Relaxed structures: In2AlAs2Sb

Films of In2AlAs2Sb with (11-20) faces were cut to different thicknesses. Each has the bulk's composition, and bare surfaces. Indices refer to the conventional cell of the ordered crystal (P3m1). The in-plane lattice was held at the bulk's, and all atoms relaxed.

In2AlAs2Sb (P3m1), relaxed in PBEsol (VASP):
{"group": "P3m1", "cell": {"a": 4.33, "c": 10.558}, "sites": [["Al", "1a", 0, 0, 0.0962], ["As", "1a", 0, 0, 0.3287], ["As", "1c", "2/3", "1/3", 0.6605], ["In", "1b", "1/3", "2/3", 0.7431], ["In", "1c", "2/3", "1/3", 0.411], ["Sb", "1b", "1/3", "2/3", 0.0105]]}

The (11-20) surface of In2AlAs2Sb (P3m1), 4.3 Å film, relaxed in PBEsol (VASP):
12
Lattice="10.5581 0 0 0 7.5006 0 0 0 15.1654" pbc="T T F"
As 3.713 1.422 6.244
Sb 0.009 3.978 6.156
As 7.252 6.431 6.25
In 6.087 1.041 7.286
In 2.548 3.526 7.294
Al 9.427 6.103 7.296
Al 9.427 2.353 7.869
In 6.087 4.791 7.88
In 2.548 7.277 7.871
As 7.252 2.681 8.916
As 3.713 5.172 8.921
Sb 0.009 0.228 9.009

The (11-20) surface of In2AlAs2Sb (P3m1), 6.5 Å film, relaxed in PBEsol (VASP):
18
Lattice="10.5581 0 0 0 7.5006 0 0 0 17.3307" pbc="T T F"
Sb 10.4 3.726 6.212
As 3.568 1.229 6.259
As 7.084 6.205 6.269
In 6.095 1.048 6.905
In 2.565 3.561 6.918
Al 9.404 6.066 6.964
Sb 0.03 0.238 8.665
In 2.891 0.238 8.665
As 7.235 2.667 8.665
Al 9.719 2.8 8.665
As 3.72 5.189 8.665
In 6.394 5.204 8.665
In 6.095 1.048 10.426
In 2.565 3.561 10.413
Al 9.404 6.066 10.366
As 3.568 1.229 11.072
Sb 10.4 3.726 11.119
As 7.084 6.205 11.062

The (11-20) surface of In2AlAs2Sb (P3m1), 8.7 Å film, relaxed in PBEsol (VASP):
24
Lattice="10.5581 0 0 0 7.5006 0 0 0 19.4961" pbc="T T F"
As 3.569 1.231 6.247
Sb 10.413 3.736 6.154
As 7.088 6.224 6.246
In 6.05 1.001 7.049
In 2.516 3.493 7.066
Al 9.37 6.005 7.055
In 2.802 0.122 8.527
Al 9.653 2.686 8.498
In 6.319 5.108 8.523
Sb 10.532 0.16 8.755
As 7.197 2.615 8.752
As 3.677 5.121 8.753
As 3.677 1.371 10.743
Sb 10.532 3.91 10.741
As 7.197 6.365 10.744
In 6.319 1.358 10.973
In 2.802 3.872 10.969
Al 9.653 6.436 10.999
Al 9.37 2.255 12.441
In 6.05 4.752 12.447
In 2.516 7.244 12.43
As 7.088 2.474 13.25
As 3.569 4.982 13.249
Sb 10.413 7.486 13.342
